Crystal record: Rb3PdMnO4 (Cmcm)

The starting structure is that of K3Pd2O4 (Cmcm), with the Pd on one of its sites replaced by Mn, and K replaced by Rb.

VASP relaxed the atoms and the lattice in PBE+U, with PBE PAW potentials (O, Mn_pv, Rb_sv, Pd), a 520 eV cutoff, Gaussian smearing of 0.05 eV, U = 3.9 eV on Mn d and 4×4×2 k-points along the computed cell's own vectors. r2SCAN was run once at that geometry, with no U, from the same starting spins. The spins are collinear and spin–orbit coupling is left out, so no moment has an orbital part. An atom's moment is the part within a sphere round it, so the atoms' moments needn't add up to the cell's. In a test, such moments on V to Ni lay typically 0.2 to 0.4 μB from measured ordered moments. In a test, a search of spin orders like the one below ended with antiparallel spins for three in four known antiferromagnets, and with parallel ones for seven in eight ferromagnets.

Computing times, on virtual CPUs of a shared server
Method | k-points | Work | Runs | Total CPU time
PBE+U (VASP) | 4×4×2 | 1 cell of 18 atoms, relaxed | 5 | 96 min
r2SCAN (VASP) | 4×4×2 | 1 cell of 18 atoms, fixed geometry | 1 | 49 min
A total includes any relaxation, mostly from another method's geometry, and further runs for band edges, spin states, other properties or references, whose cells and meshes can differ.

The PBE+U formation energy is against the pure elements, each relaxed by the same method but with no U on Mn. It includes the fitted corrections of Wang et al. (2021) that the Materials Project uses: −0.687 eV for each O and −1.668 eV for each Mn. In a test on known compounds, such values lay typically 0.05 eV per atom from measured enthalpies, and over 0.18 in one case of ten. It doesn't show whether the crystal is stable against other compounds.

The crystal is orthorhombic (Cmcm). Its 18-atom cell in fractional coordinates:
a, b, c = 5.889, 5.889, 11.395 Å; α, β, γ = 90°, 90°, 113.72°
O 0.1366 0.2701 0.874
O 0.7299 0.8634 0.874
O 0.2701 0.1366 0.126
O 0.7299 0.8634 0.626
O 0.8634 0.7299 0.126
O 0.2701 0.1366 0.374
O 0.1366 0.2701 0.626
O 0.8634 0.7299 0.374
Mn 0.0587 0.9413 0.25
Mn 0.9413 0.0587 0.75
Rb 0.3494 0.6506 0.0667
Rb 0.6506 0.3494 0.5667
Rb 0.2958 0.7042 0.75
Rb 0.6506 0.3494 0.9333
Rb 0.7042 0.2958 0.25
Rb 0.3494 0.6506 0.4333
Pd 0 0 0.5
Pd 0 0 0

Spin moments in μB, in the same order of atoms:
PBE+U: 0.02 0.02 −0.02 0.02 −0.02 −0.02 0.02 −0.02 3.78 −3.78 0.00 0.00 0.00 0.00 0.00 0.00 0.00 0.00
r2SCAN: −0.02 −0.02 0.02 −0.02 0.02 0.02 −0.02 0.02 3.61 −3.61 0.00 0.00 0.00 0.00 0.00 0.00 0.00 0.00

Property | Method and value
Net spin moment of the 18-atom cell | PBE+U gives 0.00 μB, r2SCAN gives 0.00 μB
Formation energy | PBE+U gives −1.575 eV/atom
Volume | PBE+U gives 20.10 Å³ per atom

In PBE+U the state given has antiparallel spins that cancel, and a gap at the computed k-points. Its spins started with sizes of 5 μB on Mn. The crystal was first relaxed from a start with parallel spins, and one other pattern of signs was then tried at that geometry. That lay 3 meV per atom of Mn below the first state, so it was relaxed in its turn and is the one given. The first had parallel spins, with a net moment of 8.00 μB for this cell. So small a difference leaves the true order open. The relaxation kept the symmetry of the atoms and their starting spins. Any distortions of under 0.02 Å were then averaged out.